SrMgScCd (P4mm)

The starting structure is that of SrCd (Pm-3m), with half of the Sr replaced by Sc and half of the Cd replaced by Mg in one ordered arrangement.

How was it computed?
LDA: plane-wave DFT (Quantum ESPRESSO), gave the structure
SevenNet-l3i5: machine-learned potential, relaxed for itself

Computing times, on virtual CPUs of a shared server
Method | k-points | One run
LDA (Quantum ESPRESSO) | 10×10×5 | 83 s on 6 CPUs
SevenNet-l3i5 | n/a | under 1 s on 1 CPU
One run is the wall time to compute the 4-atom cell from scratch, at fixed geometry with those k-points, plus any analysis of its bands, orbitals and charges, which differs between methods.

The density of states is a broadened average over interpolated bands, and can be 20% or more from the value at the Fermi level itself. The Fermi velocity is from interpolated bands, which at times puts it 10 to 20% too low.

Where are the atoms?
{"space_group": "P4mm (No. 99)", "abc_angstrom": [3.68, 3.68, 7.591], "angles": [90, 90, 90], "sites": [["Mg", "1a", 0, 0, 0.4538], ["Sc", "1b", 0.5, 0.5, 0.2365], ["Sr", "1b", 0.5, 0.5, 0.7616], ["Cd", "1a", 0, 0, 0.048]]}

What does the calculation predict?
Property | LDA | SevenNet-l3i5
Formation energy (eV/atom) | −0.164 | −0.141
Volume per atom (Å³) | 25.70 | 28.44
Bulk modulus (GPa) | n/a | 35
Density of states at E_F (states/eV per atom) | 0.97 | n/a
Mean Fermi velocity (10⁵ m/s) | 2.9 | n/a

It has no band gap in LDA. Local-orbital PBE in the program CP2K has no result, as it failed a test of convergence.

What is known of its stability?
At 0 K, SevenNet-l3i5 finds it unstable, with imaginary vibration in a supercell of 16 atoms (down to 34i cm⁻¹).